Relaxed structures: Y2Sc3N5

In Y2Sc3N5, every Y atom was replaced by Al or In. Each began in the structure of Y2Sc3N5, and the atoms and the lattice relaxed within its symmetry.

Al2Sc3N5 (C2/m), relaxed in PBEsol (VASP):
{"group": "C2/m", "cell": {"a": 9.566, "b": 4.378, "c": 6.747, "beta": 134.04}, "sites": [["Al", "4i", 0.1984, 0.5, 0.5956], ["N", "2a", 0, 0, 0], ["N", "4i", 0.0968, 0.5, 0.7815], ["N", "4i", 0.2049, 0, 0.591], ["Sc", "2b", 0, 0.5, 0], ["Sc", "4i", 0.0992, 0, 0.7959]]}

In2Sc3N5 (C2/m), relaxed in PBEsol (VASP):
{"group": "C2/m", "cell": {"a": 10.173, "b": 4.547, "c": 7.173, "beta": 134.81}, "sites": [["In", "4i", 0.1993, 0.5, 0.7982], ["N", "2a", 0, 0, 0], ["N", "4i", 0.1046, 0.5, 0.3914], ["N", "4i", 0.1954, 0, 0.7898], ["Sc", "2b", 0, 0.5, 0], ["Sc", "4i", 0.0997, 0, 0.3984]]}

In2Sc3N5 (C2/m), held on the lattice of Y2Sc3N5, relaxed in PBEsol (VASP):
{"group": "C2/m", "cell": {"a": 10.329, "b": 4.655, "c": 7.316, "beta": 134.81}, "sites": [["In", "4i", 0.1995, 0.5, 0.6002], ["N", "2a", 0, 0, 0], ["N", "4i", 0.1046, 0.5, 0.818], ["N", "4i", 0.1952, 0, 0.6009], ["Sc", "2b", 0, 0.5, 0], ["Sc", "4i", 0.1, 0, 0.8013]]}
